Relaxed structures: Ti3WRu2

Films of Ti3WRu2 with (110) faces were cut to different thicknesses. Each has the bulk's composition, and bare surfaces. The in-plane lattice was held at the bulk's, and all atoms relaxed.

Ti3WRu2 (P4/mmm), relaxed in PBEsol:
{"group": "P4/mmm", "cell": {"a": 3.063, "c": 9.333}, "sites": [["Ru", "2h", 0.5, 0.5, 0.162], ["Ti", "1a", 0, 0, 0], ["Ti", "2g", 0, 0, 0.3262], ["W", "1d", 0.5, 0.5, 0.5]]}

The (110) surface of Ti3WRu2 (P4/mmm), 4.3 Å film, relaxed in r2SCAN:
12
Lattice="9.4146 0 0 0 4.3574 0 0 0 15.1659" pbc="T T F"
Ti 2.89 2.179 6.423
Ti 6.525 2.179 6.423
Ti 0 2.179 6.503
Ru 1.536 0 6.649
Ru 7.878 0 6.649
W 4.707 0 6.91
W 4.707 2.179 8.256
Ru 1.536 2.179 8.517
Ru 7.878 2.179 8.517
Ti 0 0 8.663
Ti 2.89 0 8.743
Ti 6.525 0 8.743

The (110) surface of Ti3WRu2 (P4/mmm), 4.3 Å film, relaxed in PBEsol:
12
Lattice="9.3327 0 0 0 4.3319 0 0 0 15.1659" pbc="T T F"
Ti 2.885 2.166 6.419
Ti 6.447 2.166 6.419
Ti 0 2.166 6.511
Ru 1.53 0 6.66
Ru 7.803 0 6.66
W 4.666 0 6.901
W 4.666 2.166 8.265
Ru 1.53 2.166 8.506
Ru 7.803 2.166 8.506
Ti 0 0 8.655
Ti 2.885 0 8.747
Ti 6.447 0 8.747

The (110) surface of Ti3WRu2 (P4/mmm), 6.5 Å film, relaxed in r2SCAN:
18
Lattice="9.4146 0 0 0 4.3574 0 0 0 17.3319" pbc="T T F"
W 4.707 0 6.462
Ti 0 2.179 6.511
Ti 3.086 2.179 6.522
Ti 6.328 2.179 6.522
Ru 1.585 0 6.624
Ru 7.83 0 6.624
Ti 0 0 8.666
Ti 3.08 0 8.666
Ti 6.335 0 8.666
Ru 1.519 2.179 8.666
W 4.707 2.179 8.666
Ru 7.895 2.179 8.666
Ru 1.585 0 10.708
Ru 7.83 0 10.708
Ti 0 2.179 10.821
Ti 3.086 2.179 10.81
Ti 6.328 2.179 10.81
W 4.707 0 10.869

The (110) surface of Ti3WRu2 (P4/mmm), 6.5 Å film, relaxed in PBEsol:
18
Lattice="9.3327 0 0 0 4.3319 0 0 0 17.3319" pbc="T T F"
W 4.666 0 6.514
Ti 0 2.166 6.517
Ti 3.049 2.166 6.523
Ti 6.284 2.166 6.523
Ru 1.563 0 6.637
Ru 7.77 0 6.637
Ti 0 0 8.666
Ti 3.054 0 8.666
Ti 6.279 0 8.666
Ru 1.511 2.166 8.666
W 4.666 2.166 8.666
Ru 7.822 2.166 8.666
Ru 1.563 0 10.695
Ru 7.77 0 10.695
W 4.666 0 10.818
Ti 0 2.166 10.815
Ti 3.049 2.166 10.809
Ti 6.284 2.166 10.809

The (110) surface of Ti3WRu2 (P4/mmm), 8.7 Å film, relaxed in r2SCAN:
24
Lattice="9.4146 0 0 0 4.3574 0 0 0 19.4978" pbc="T T F"
W 4.707 0 6.492
Ti 0 2.179 6.502
Ti 3.062 2.179 6.53
Ti 6.353 2.179 6.53
Ru 1.577 0 6.624
Ru 7.838 0 6.624
W 4.707 2.179 8.636
Ti 0 0 8.653
Ti 3.082 0 8.659
Ti 6.333 0 8.659
Ru 1.522 2.179 8.664
Ru 7.892 2.179 8.664
Ru 1.522 0 10.834
Ru 7.892 0 10.834
Ti 0 2.179 10.845
Ti 3.082 2.179 10.839
Ti 6.333 2.179 10.839
W 4.707 0 10.862
Ru 1.577 2.179 12.874
Ru 7.838 2.179 12.874
Ti 0 0 12.996
Ti 3.062 0 12.968
Ti 6.353 0 12.968
W 4.707 2.179 13.006

The (110) surface of Ti3WRu2 (P4/mmm), 8.7 Å film, relaxed in PBEsol:
24
Lattice="9.3327 0 0 0 4.3319 0 0 0 19.4978" pbc="T T F"
W 4.666 0 6.521
Ti 0 2.166 6.521
Ti 3.037 2.166 6.543
Ti 6.296 2.166 6.543
Ru 1.565 0 6.647
Ru 7.768 0 6.647
W 4.666 2.166 8.642
Ti 0 0 8.659
Ti 3.06 0 8.666
Ti 6.273 0 8.666
Ru 1.513 2.166 8.668
Ru 7.819 2.166 8.668
Ru 1.513 0 10.829
Ru 7.819 0 10.829
Ti 0 2.166 10.839
Ti 3.06 2.166 10.832
Ti 6.273 2.166 10.832
W 4.666 0 10.856
Ru 1.565 2.166 12.851
Ru 7.768 2.166 12.851
Ti 0 0 12.977
Ti 3.037 0 12.955
Ti 6.296 0 12.955
W 4.666 2.166 12.977
